Relaxed structures: Cu2GeSe3

The amount of Co in Cu2GeSe3 was varied, by putting it in place of one Cu atom in cells of 30 and 12 atoms. In each cell the atoms and the lattice relaxed.

Co substituting for Cu in Cu2GeSe3 (Imm2), 10% Co, spin-polarized, relaxed in r2SCAN:
30
Lattice="-6.0399 -5.8581 -2.7462 6.0399 -5.8637 2.7582 -8.0532 -0.0057 5.5043" pbc="T T T"
Se -4.036 -5.864 -1.406
Cu -4.004 -7.822 0.001
Cu -4.036 -3.906 0.014
Cu 0.018 -3.906 0.017
Se -2.002 -7.853 1.311
Se 2.006 -7.85 1.324
Se -6.038 -7.837 1.276
Se -6.054 -3.874 1.297
Se -2.01 -3.879 1.285
Se 2.035 -3.88 1.305
Ge -10.066 -5.89 2.63
Ge -2.014 -5.855 2.601
Ge 2.011 -5.861 2.62
Ge -6.029 -5.843 2.627
Co -6.042 -9.701 2.745
Cu -2.032 -1.969 2.74
Cu -2.036 -9.761 2.777
Cu -6.042 -1.959 2.77
Se -8.061 -2.011 4.047
Se -8.026 -9.744 4.057
Se -4.061 -9.741 4.059
Se -8.018 -5.866 4.103
Se -4.011 -5.872 4.101
Se 3.993 -5.862 4.11
Se -0.007 -5.845 4.137
Se -4.028 -2.009 4.053
Cu -8.046 -7.82 5.512
Cu -4.039 -7.824 5.524
Cu -4.007 -3.914 5.517
Ge -2.02 -5.898 8.13

Co substituting for Cu in Cu2GeSe3 (Imm2), 10% Co, spin-polarized, relaxed in PBEsol:
30
Lattice="-5.9627 -5.8234 -2.7261 5.9641 -5.8336 2.7445 -7.9511 -0.0078 5.4703" pbc="T T T"
Se -3.988 -5.834 -1.371
Cu -3.965 -7.778 0.001
Cu -3.996 -3.889 0.005
Cu 0.022 -3.886 0.024
Se -5.96 -7.875 1.276
Se -1.981 -7.839 1.29
Se 1.984 -7.836 1.307
Se -5.987 -3.816 1.284
Se -1.99 -3.844 1.267
Se 2.022 -3.844 1.291
Ge -9.928 -5.832 2.607
Ge -5.953 -5.828 2.587
Ge -1.965 -5.828 2.6
Ge 1.966 -5.836 2.623
Co -5.962 -9.653 2.734
Cu -1.997 -1.971 2.726
Cu -2.02 -9.704 2.762
Cu -5.964 -1.938 2.756
Se -7.883 -9.657 3.994
Se -4.045 -9.649 3.995
Se -7.964 -2.029 4.014
Se -3.97 -2.016 4.026
Se -7.909 -5.838 4.115
Se -3.962 -5.835 4.099
Se 3.944 -5.84 4.127
Se -0.005 -5.763 4.214
Cu -7.944 -7.792 5.476
Cu -3.987 -7.781 5.477
Cu -3.94 -3.891 5.487
Ge -2.006 -5.855 8.066

Co substituting for Cu in Cu2GeSe3 (Imm2), 25% Co, spin-polarized, relaxed in r2SCAN:
12
Lattice="2.0267 -5.8868 2.7781 2.0198 5.8586 2.7235 -4.0337 -0.0234 5.4925" pbc="T T T"
Cu 2.023 1.946 2.772
Se 0.007 -1.999 4.007
Se -0.023 1.957 4.025
Ge 0.004 -0.022 5.39
Co 0.021 -3.86 5.476
Cu -0.026 3.877 5.485
Se -1.979 -3.939 6.788
Se -2.023 -0.037 6.839
Se -2.029 3.831 6.794
Se 2.043 -0.021 6.898
Cu -1.986 -2.009 8.227
Ge 0.015 -0.065 10.87

Co substituting for Cu in Cu2GeSe3 (Imm2), 25% Co, spin-polarized, relaxed in PBEsol:
12
Lattice="1.9841 -5.8339 2.7525 1.9907 5.8228 2.7241 -3.9596 -0.0156 5.4656" pbc="T T T"
Cu 1.983 1.953 2.727
Se 0.011 -2.115 4.026
Se -0.032 2.011 3.968
Ge 0.035 -0.032 5.322
Co 0.014 -3.879 5.504
Cu 0.012 3.861 5.473
Se -1.944 -3.837 6.702
Se -1.989 3.812 6.737
Se -1.983 -0.015 6.815
Se 2.012 0.045 6.964
Cu -1.981 -1.969 8.18
Ge -0.004 -0.016 10.807
